Crystal record: CaMgCoGa2 (P4/mmm)

The starting structure is a calculated one from the Alexandria database (agm001621981).

We optimised the atoms and lattice with plane-wave PBEsol in VASP, keeping the symmetry. We then ran r2SCAN (GPAW) and TASK (VASP) on the result. For comparison we relaxed it with the machine-learned potential PET-OMat-S.

Computing times, on virtual CPUs of a shared Intel Xeon server
Method | k-points | One run
PBEsol (VASP) | 8×8×8 | not given
r2SCAN (GPAW) | 8×8×8 | 2.5 min on 8 CPUs
TASK (VASP) | 8×8×8 | not given
PET-OMat-S | n/a | under 1 s on 1 CPU
PBEsol+DMFT (w2dynamics) | 10×10×10 | not given
One run is the wall time to compute the 5-atom cell from scratch, at fixed geometry with those k-points, plus any analysis of its bands, orbitals and charges, which differs between methods. DMFT's k-points and times are for primitive cells, which can have fewer atoms, and one run covers its bands and all the iterations of its loop.

A machine-learned potential finds that this structure, once disturbed, distorts and gains at least 32 meV per atom. TASK is a meta-GGA for band gaps, whose exchange depends strongly on the kinetic energy density, with LDA correlation. The density of states is a broadened average over interpolated bands, and can be 20% or more from the value at the Fermi level itself. The spins were started parallel, and another order may lie lower. A review of the runs doubts the spin moment per atom from LDA (GPAW) and PBEsol (GPAW, local orbitals), as the smearing may have much effect on the result.

Property | Method and value
Formation energy (eV/atom) | PBEsol gives −0.254, PET-OMat-S gives −0.237
Spin moment per atom (μB) | PBEsol gives 0.04, r2SCAN gives 0.23, TASK gives 0.22
Volume per atom (Å³) | PBEsol gives 19.47, PET-OMat-S gives 20.35
Bulk modulus (GPa) | PET-OMat-S gives 59
Density of states at E_F (states/eV per atom) | PBEsol gives 0.75, r2SCAN gives 0.24, TASK gives 0.22

It has no band gap in PBEsol, and the states at the Fermi level are mainly Co d. Dynamical mean-field theory (PBEsol+DMFT in w2dynamics; U = 7.3 eV and J = 0.88 eV on Co d) describes the paramagnet at 600 K. Such results depend on U and J. The paramagnet is a Fermi liquid. It has a mass enhancement of 1.2 and no large unscreened d moment.

At 0 K, PET-OMat-S finds it unstable, with imaginary vibration in a supercell of 40 atoms (down to 62i cm⁻¹).

data_CaMgCoGa2
_symmetry_space_group_name_H-M 'P4/mmm'
_symmetry_Int_Tables_number 123
_cell_length_a 4.552
_cell_length_b 4.552
_cell_length_c 4.697
_cell_angle_alpha 90
_cell_angle_beta 90
_cell_angle_gamma 90
loop_
_atom_site_label
_atom_site_fract_x
_atom_site_fract_y
_atom_site_fract_z
Mg1 0.5 0.5 0
Ca1 0 0 0
Co1 0.5 0.5 0.5
Ga1 0 0.5 0.5